Relaxed structures: Pt2AuCu

In Pt2AuCu, every Pt atom was replaced by Zn, Pd or Ag. Each began in the structure of Pt2AuCu, and the atoms and the lattice relaxed within its symmetry.

Pt2AuCu (P4/mmm), relaxed in PBEsol (our DFT code):
{"group": "P4/mmm", "cell": {"a": 2.773, "c": 7.593}, "sites": [["Au", "1d", 0.5, 0.5, 0.5], ["Cu", "1c", 0.5, 0.5, 0], ["Pt", "2g", 0, 0, 0.2264]]}

Pt2AuCu (P4/mmm), relaxed in LDA (GPAW):
{"group": "P4/mmm", "cell": {"a": 2.761, "c": 7.519}, "sites": [["Au", "1d", 0.5, 0.5, 0.5], ["Cu", "1c", 0.5, 0.5, 0], ["Pt", "2g", 0, 0, 0.2247]]}

Pt2AuCu (P4/mmm), relaxed in r2SCAN+D3(BJ) (our DFT code):
{"group": "P4/mmm", "cell": {"a": 2.772, "c": 7.622}, "sites": [["Au", "1d", 0.5, 0.5, 0.5], ["Cu", "1c", 0.5, 0.5, 0], ["Pt", "2g", 0, 0, 0.2254]]}

Zn2AuCu (P4/mmm), relaxed in PBEsol (our DFT code):
{"group": "P4/mmm", "cell": {"a": 3.09, "c": 5.798}, "sites": [["Au", "1d", 0.5, 0.5, 0.5], ["Cu", "1c", 0.5, 0.5, 0], ["Zn", "2g", 0, 0, 0.2274]]}

Zn2AuCu (P4/mmm), relaxed in LDA (GPAW):
{"group": "P4/mmm", "cell": {"a": 3.053, "c": 5.743}, "sites": [["Au", "1d", 0.5, 0.5, 0.5], ["Cu", "1c", 0.5, 0.5, 0], ["Zn", "2g", 0, 0, 0.2254]]}

Zn2AuCu (P4/mmm), relaxed in r2SCAN+D3(BJ) (our DFT code):
{"group": "P4/mmm", "cell": {"a": 3.077, "c": 5.811}, "sites": [["Au", "1d", 0.5, 0.5, 0.5], ["Cu", "1c", 0.5, 0.5, 0], ["Zn", "2g", 0, 0, 0.2264]]}

Pd2AuCu (P4/mmm), relaxed in LDA (GPAW):
{"group": "P4/mmm", "cell": {"a": 2.781, "c": 7.262}, "sites": [["Au", "1d", 0.5, 0.5, 0.5], ["Cu", "1c", 0.5, 0.5, 0], ["Pd", "2g", 0, 0, 0.2239]]}

Pd2AuCu (P4/mmm), relaxed in r2SCAN+D3(BJ) (our DFT code):
{"group": "P4/mmm", "cell": {"a": 2.799, "c": 7.364}, "sites": [["Au", "1d", 0.5, 0.5, 0.5], ["Cu", "1c", 0.5, 0.5, 0], ["Pd", "2g", 0, 0, 0.2245]]}

Ag2AuCu (P4/mmm), relaxed in PBEsol (our DFT code):
{"group": "P4/mmm", "cell": {"a": 2.827, "c": 7.718}, "sites": [["Ag", "2g", 0, 0, 0.2287], ["Au", "1d", 0.5, 0.5, 0.5], ["Cu", "1c", 0.5, 0.5, 0]]}

Ag2AuCu (P4/mmm), relaxed in LDA (GPAW):
{"group": "P4/mmm", "cell": {"a": 2.807, "c": 7.601}, "sites": [["Ag", "2g", 0, 0, 0.2269], ["Au", "1d", 0.5, 0.5, 0.5], ["Cu", "1c", 0.5, 0.5, 0]]}

Ag2AuCu (P4/mmm), relaxed in r2SCAN+D3(BJ) (our DFT code):
{"group": "P4/mmm", "cell": {"a": 2.835, "c": 7.733}, "sites": [["Ag", "2g", 0, 0, 0.2275], ["Au", "1d", 0.5, 0.5, 0.5], ["Cu", "1c", 0.5, 0.5, 0]]}

Zn2AuCu (P4/mmm), held on the lattice of Pt2AuCu, relaxed in r2SCAN (our DFT code):
{"group": "P4/mmm", "cell": {"a": 2.786, "c": 7.677}, "sites": [["Au", "1d", 0.5, 0.5, 0.5], ["Cu", "1c", 0.5, 0.5, 0], ["Zn", "2g", 0, 0, 0.2252]]}

Zn2AuCu (P4/mmm), held on the lattice of Pt2AuCu, relaxed in PBEsol (our DFT code):
{"group": "P4/mmm", "cell": {"a": 2.773, "c": 7.593}, "sites": [["Au", "1d", 0.5, 0.5, 0.5], ["Cu", "1c", 0.5, 0.5, 0], ["Zn", "2g", 0, 0, 0.2266]]}

Zn2AuCu (P4/mmm), held on the lattice of Pt2AuCu, relaxed in LDA (GPAW):
{"group": "P4/mmm", "cell": {"a": 2.761, "c": 7.519}, "sites": [["Au", "1d", 0.5, 0.5, 0.5], ["Cu", "1c", 0.5, 0.5, 0], ["Zn", "2g", 0, 0, 0.2249]]}

Zn2AuCu (P4/mmm), held on the lattice of Pt2AuCu, relaxed in r2SCAN+D3(BJ) (our DFT code):
{"group": "P4/mmm", "cell": {"a": 2.772, "c": 7.622}, "sites": [["Au", "1d", 0.5, 0.5, 0.5], ["Cu", "1c", 0.5, 0.5, 0], ["Zn", "2g", 0, 0, 0.2253]]}
